Trigonal TaAlN2 from first principles

This crystal was derived from TaMoN2 (P-3m1; itself made from MoN by substitution) by replacing Mo by Al.

How was it computed?
We optimised the atoms and lattice with plane-wave PBE in VASP, keeping the symmetry. For comparison we relaxed it with the machine-learned potential MACE-MPA-0.

Computing times, on virtual CPUs of a shared server
Method | k-points | One run
PBE (VASP) | 15×15×7 | 38 s on 1 CPU
LAK (VASP) | 15×15×7 | 4.1 min on 1 CPU
MACE-MPA-0 | n/a | under 1 s on 1 CPU
One run is the wall time to compute the 4-atom cell from scratch, at fixed geometry with those k-points, plus any analysis of its bands, orbitals and charges, which differs between methods.

The density of states is a broadened average over interpolated bands, and can be 20% or more from the value at the Fermi level itself. The Fermi velocity is from interpolated bands, which at times puts it 10 to 20% too low.

Where are the atoms?
The crystal is trigonal (P-3m1). Its primitive cell in extended XYZ format, in Å:
4
Lattice="1.4505 -2.5124 0 1.4505 2.5124 0 0 0 5.378" pbc="T T T"
N 1.451 0.837 1.171
N 1.451 -0.837 4.207
Al 0 0 0
Ta 0 0 2.689

What is known of its stability?
At 0 K, PBE finds no imaginary vibration at the zone centre.

What does the calculation predict?
Property | PBE | MACE-MPA-0
Formation energy (eV/atom) | −0.948 | −0.958
Volume per atom (Å³) | 9.80 | 9.78
Bulk modulus (GPa) | n/a | 267
Density of states at E_F (states/eV per atom) | 0.22 | n/a
Highest phonon at Γ (cm⁻¹) | 685 | 652
Mean Fermi velocity (10⁵ m/s) | 5.2 | n/a

It has no band gap in PBE, and the states at the Fermi level are mainly Ta d.